Relaxed structures: InAlP2

One point defect at a time was put into InAlP2: In-on-Al antisite; P vacancy (next to 4 Al). The perfect cell has 32 atoms. Its lattice was held, and the atoms relaxed.

A neutral In-on-Al antisite in InAlP2 (P-4m2), 32-atom cell, relaxed in r2SCAN (VASP):
32
Lattice="0 8.0318 0 -8.0318 0 0 4.0159 4.0159 11.3843" pbc="T T T"
P -6.024 2.026 0.017
P -6.024 6.005 0.017
In -3.992 2.037 1.507
In -0.024 2.037 1.507
In -3.992 5.994 1.507
In -0.024 5.994 1.507
P -3.912 8.032 2.988
P -0.104 8.032 2.988
P -4.016 4.016 3.091
P 0 4.016 3.091
Al -6.024 4.016 4.385
Al -2.008 4.016 4.377
In -6.024 8.032 4.377
Al -2.008 8.032 4.373
P -2.008 2.011 5.69
P -2.008 6.021 5.69
P 2.008 2.108 5.787
P 2.008 5.923 5.787
Al -3.993 6.002 7.034
Al -0.023 6.002 7.034
Al -3.993 10.062 7.034
Al -0.023 10.062 7.034
P -3.988 4.016 8.343
P -0.028 4.016 8.343
P -4.001 8.032 8.281
P -0.015 8.032 8.281
In 2.008 4.016 9.849
In -2.008 8.032 9.848
In 2.008 8.032 9.795
In -2.008 4.016 9.909
P 2.008 6.049 11.34
P 2.008 10.014 11.34

A neutral In-on-Al antisite in InAlP2 (P-4m2), 32-atom cell, relaxed in PBEsol (VASP):
32
Lattice="0 8.0209 0 -8.0209 0 0 4.0105 4.0105 11.3349" pbc="T T T"
P -6.016 2.025 0.017
P -6.016 5.996 0.017
In -3.987 2.034 1.498
In -0.024 2.034 1.498
In -3.987 5.987 1.498
In -0.024 5.987 1.498
P -3.912 8.021 2.97
P -0.098 8.021 2.97
P -4.01 4.01 3.069
P -0.001 4.01 3.069
Al -6.016 4.01 4.361
Al -2.005 4.01 4.355
In -6.016 8.021 4.358
Al -2.005 8.021 4.352
P -2.005 2.008 5.664
P -2.005 6.013 5.664
P 2.005 2.103 5.761
P 2.005 5.918 5.761
Al -3.986 5.994 7.006
Al -0.024 5.994 7.006
Al -3.986 10.048 7.006
Al -0.024 10.048 7.006
P -3.982 4.01 8.315
P -0.028 4.01 8.315
P -3.995 8.021 8.252
P -0.015 8.021 8.252
In 2.005 4.01 9.809
In -2.005 8.021 9.807
In 2.005 8.021 9.755
In -2.005 4.01 9.871
P 2.005 6.041 11.291
P 2.005 10.001 11.291

A neutral P vacancy (next to 4 Al) in InAlP2 (P-4m2), 32-atom cell, spin-polarized, relaxed in r2SCAN (VASP):
{"group": "I-4m2", "cell": {"a": 8.032, "c": 22.769}, "sites": [["Al", "8i", 0, 0.2499, 0.6918], ["Al", "8i", 0, 0.2565, 0.1983], ["In", "8i", 0, 0.246, 0.9305], ["In", "8i", 0, 0.2524, 0.433], ["P", "2a", 0, 0, 0], ["P", "2b", 0, 0, 0.5], ["P", "2d", 0, 0.5, 0.75], ["P", "4e", 0, 0, 0.2515], ["P", "4f", 0, 0.5, 0.5024], ["P", "16j", 0.2451, 0.2533, 0.1375]]}

A neutral P vacancy (next to 4 Al) in InAlP2 (P-4m2), 32-atom cell, spin-polarized, relaxed in PBEsol (VASP):
{"group": "I-4m2", "cell": {"a": 8.021, "c": 22.67}, "sites": [["Al", "8i", 0, 0.2495, 0.6916], ["Al", "8i", 0, 0.261, 0.1998], ["In", "8i", 0, 0.2447, 0.9299], ["In", "8i", 0, 0.2531, 0.4334], ["P", "2a", 0, 0, 0], ["P", "2b", 0, 0, 0.5], ["P", "2d", 0, 0.5, 0.75], ["P", "4e", 0, 0, 0.2513], ["P", "4f", 0, 0.5, 0.5033], ["P", "16j", 0.2438, 0.2544, 0.1376]]}
